Relaxed structures: RbIn2ClBr2

In RbIn2ClBr2, a fraction x of the Cl atoms was replaced by I. Every composition used one cell of 12 atoms with 2 of these sites, and the atoms and the lattice relaxed.

RbIn2ClBr2 (I4/mmm), relaxed in LDA (GPAW):
{"group": "I4/mmm", "cell": {"a": 4.496, "c": 19.171}, "sites": [["Br", "4e", 0, 0, 0.1729], ["Cl", "2b", 0, 0, 0.5], ["In", "4e", 0, 0, 0.3373], ["Rb", "2a", 0, 0, 0]]}

RbIn2ClBr2 (I4/mmm), relaxed in r2SCAN+SOC (our DFT code):
{"group": "I4/mmm", "cell": {"a": 4.678, "c": 19.964}, "sites": [["Br", "4e", 0, 0, 0.173], ["Cl", "2b", 0, 0, 0.5], ["In", "4e", 0, 0, 0.3359], ["Rb", "2a", 0, 0, 0]]}

RbIn2ClBr2 (I4/mmm), relaxed in r2SCAN0 (our DFT code):
{"group": "I4/mmm", "cell": {"a": 4.688, "c": 20.01}, "sites": [["Br", "4e", 0, 0, 0.1726], ["Cl", "2b", 0, 0, 0.5], ["In", "4e", 0, 0, 0.3356], ["Rb", "2a", 0, 0, 0]]}

Rb2In4IClBr4 (Cmmm), relaxed in PBEsol (our DFT code):
{"group": "Cmmm", "cell": {"a": 6.678, "b": 19.847, "c": 6.679}, "sites": [["Br", "4i", 0, 0.1687, 0], ["Br", "4j", 0, 0.3263, 0.5], ["Cl", "2d", 0, 0, 0.5], ["I", "2b", 0, 0.5, 0], ["In", "4i", 0, 0.327, 0], ["In", "4j", 0, 0.1629, 0.5], ["Rb", "2a", 0, 0, 0], ["Rb", "2c", 0, 0.5, 0.5]]}

Rb2In4IClBr4 (Cmmm), relaxed in LDA (GPAW):
{"group": "Cmmm", "cell": {"a": 6.525, "b": 19.403, "c": 6.526}, "sites": [["Br", "4i", 0, 0.168, 0], ["Br", "4j", 0, 0.327, 0.5], ["Cl", "2d", 0, 0, 0.5], ["I", "2b", 0, 0.5, 0], ["In", "4i", 0, 0.3274, 0], ["In", "4j", 0, 0.162, 0.5], ["Rb", "2a", 0, 0, 0], ["Rb", "2c", 0, 0.5, 0.5]]}

Rb2In4IClBr4 (Cmmm), relaxed in r2SCAN+SOC (our DFT code):
{"group": "Cmmm", "cell": {"a": 6.803, "b": 20.181, "c": 6.803}, "sites": [["Br", "4i", 0, 0.1686, 0], ["Br", "4j", 0, 0.3262, 0.5], ["Cl", "2d", 0, 0, 0.5], ["I", "2b", 0, 0.5, 0], ["In", "4i", 0, 0.3259, 0], ["In", "4j", 0, 0.1633, 0.5], ["Rb", "2a", 0, 0, 0], ["Rb", "2c", 0, 0.5, 0.5]]}

Rb2In4IClBr4 (Cmmm), relaxed in mBEEF (VASP):
{"group": "Cmmm", "cell": {"a": 6.926, "b": 20.381, "c": 6.956}, "sites": [["Br", "4i", 0, 0.169, 0], ["Br", "4j", 0, 0.3272, 0.5], ["Cl", "2d", 0, 0, 0.5], ["I", "2b", 0, 0.5, 0], ["In", "4i", 0, 0.3259, 0], ["In", "4j", 0, 0.1653, 0.5], ["Rb", "2a", 0, 0, 0], ["Rb", "2c", 0, 0.5, 0.5]]}

Rb2In4IClBr4 (Cmmm), relaxed in r2SCAN0 (our DFT code):
{"group": "Cmmm", "cell": {"a": 6.814, "b": 20.221, "c": 6.815}, "sites": [["Br", "4i", 0, 0.1682, 0], ["Br", "4j", 0, 0.3267, 0.5], ["Cl", "2d", 0, 0, 0.5], ["I", "2b", 0, 0.5, 0], ["In", "4i", 0, 0.3258, 0], ["In", "4j", 0, 0.1632, 0.5], ["Rb", "2a", 0, 0, 0], ["Rb", "2c", 0, 0.5, 0.5]]}

Rb2In4IClBr4 (Cmmm), relaxed in HSE06 (our DFT code):
{"group": "Cmmm", "cell": {"a": 6.863, "b": 20.374, "c": 6.863}, "sites": [["Br", "4i", 0, 0.1687, 0], ["Br", "4j", 0, 0.3269, 0.5], ["Cl", "2d", 0, 0, 0.5], ["I", "2b", 0, 0.5, 0], ["In", "4i", 0, 0.3263, 0], ["In", "4j", 0, 0.1637, 0.5], ["Rb", "2a", 0, 0, 0], ["Rb", "2c", 0, 0.5, 0.5]]}

RbIn2IBr2 (I4/mmm), relaxed in r2SCAN (our DFT code):
{"group": "I4/mmm", "cell": {"a": 4.925, "c": 20.428}, "sites": [["Br", "4e", 0, 0, 0.1707], ["I", "2b", 0, 0, 0.5], ["In", "4e", 0, 0, 0.3266], ["Rb", "2a", 0, 0, 0]]}

RbIn2IBr2 (I4/mmm), relaxed in PBEsol (our DFT code):
{"group": "I4/mmm", "cell": {"a": 4.826, "c": 20.076}, "sites": [["Br", "4e", 0, 0, 0.1704], ["I", "2b", 0, 0, 0.5], ["In", "4e", 0, 0, 0.3276], ["Rb", "2a", 0, 0, 0]]}

RbIn2IBr2 (I4/mmm), relaxed in r2SCAN+SOC (our DFT code):
{"group": "I4/mmm", "cell": {"a": 4.925, "c": 20.42}, "sites": [["Br", "4e", 0, 0, 0.1707], ["I", "2b", 0, 0, 0.5], ["In", "4e", 0, 0, 0.3266], ["Rb", "2a", 0, 0, 0]]}

RbIn2IBr2 (I4/mmm), relaxed in HSE06 (our DFT code):
{"group": "I4/mmm", "cell": {"a": 4.97, "c": 20.613}, "sites": [["Br", "4e", 0, 0, 0.1714], ["I", "2b", 0, 0, 0.5], ["In", "4e", 0, 0, 0.3267], ["Rb", "2a", 0, 0, 0]]}

RbIn2IBr2 (I4/mmm), relaxed in LDA (CP2K):
{"group": "I4/mmm", "cell": {"a": 4.741, "c": 19.759}, "sites": [["Br", "4e", 0, 0, 0.1692], ["I", "2b", 0, 0, 0.5], ["In", "4e", 0, 0, 0.3284], ["Rb", "2a", 0, 0, 0]]}
